ScNb2Zn (P4/mmm)

ScNb2Zn was derived from ScNb2Al (P4/mmm) by replacing Al by Zn.

How was it computed?
Structure relaxed by r2SCAN in our DFT code. Relaxed separately: the hybrid HSE06 (our DFT code).

Computing times, on virtual CPUs of a shared AMD EPYC server
Method | k-points | One run
r2SCAN (our DFT code) | 9×9×8 | 17 s on 1 CPU
r2SCAN (VASP) | 9×9×8 | not given
LAK (VASP) | 9×9×8 | not given
HSE06 (our DFT code) | 7×7×7 | 33 s on 2 CPUs
HISS (our DFT code) | 7×7×7 | 34 s on 2 CPUs
PBEsol+DMFT (w2dynamics) | 12×12×10 | not given
One run is the wall time to compute the 4-atom cell from scratch, at fixed geometry with those k-points, plus any analysis of its bands, orbitals and charges, which differs between methods. DMFT's k-points and times are for primitive cells, which can have fewer atoms, and one run covers its bands and all the iterations of its loop.

The plasma energy is the unscreened one, from the bands' slopes on the Fermi surface, which was sampled on a fine grid of its own, and not on the k-mesh. It is not the plasmon's energy, which is shifted by transitions between bands. Among metals that have been measured, Drude fits to optical data mostly come within 10% of such values for simple and noble metals. They are up to about 40% lower for transition metals and their compounds, and lower still for strongly correlated ones. The mean over directions is a root mean square. The product ρλ of resistivity and mean free path follows from the Fermi surface alone, which was sampled on a fine grid of its own, and not on the k-mesh. It assumes one mean free path λ for all electrons, and gives neither ρ nor λ by itself. The smaller it is, the less resistivity a thin film's or wire's surfaces add. As a guide to real films it is rough: among metals that have been measured, fits to resistivity against thickness match it for some, and are larger for most, at times tenfold. The mean over directions is a harmonic one, and can be far from the value in any one direction: here the values in the basal plane and along c differ by a factor of up to 1.9. HSE06 tends to make a metal's bands too wide and its moments too large, so a GGA is often nearer to measurement.

Where are the atoms?
The crystal is tetragonal (P4/mmm). Its primitive cell in extended XYZ format, in Å:
4
Lattice="3.9705 0 0 0 3.9705 0 0 0 4.5526" pbc="T T T"
Zn 1.985 1.985 0
Sc 0 0 0
Nb 0 1.985 2.276
Nb 1.985 0 2.276

What does the calculation predict?
Property | r2SCAN | HSE06
Formation energy (eV/atom) | −0.002 | 0.035
Volume per atom (Å³) | 17.94 | 18.07
Drude plasma energy (mean over directions), in eV | 4.84 | n/a
Resistivity times mean free path, ρλ (mean over directions), in 10⁻¹⁶ Ω m² | 8.6 | n/a

It has no band gap in r2SCAN, and the states at the Fermi level are mainly Nb d and Sc d. It has none in HSE06 or HISS either. Dynamical mean-field theory (PBEsol+DMFT in w2dynamics; U = 3 eV and J = 0.48 eV on Nb d) describes the paramagnet at 600 K. Such results depend on U and J. The paramagnet is a Fermi liquid. It has a mass enhancement of 1.1 and no large unscreened d moment.

What is known of its stability?
At 0 K, r2SCAN finds no imaginary vibration at the zone centre, though PBEsol in our DFT code finds it unstable against strain.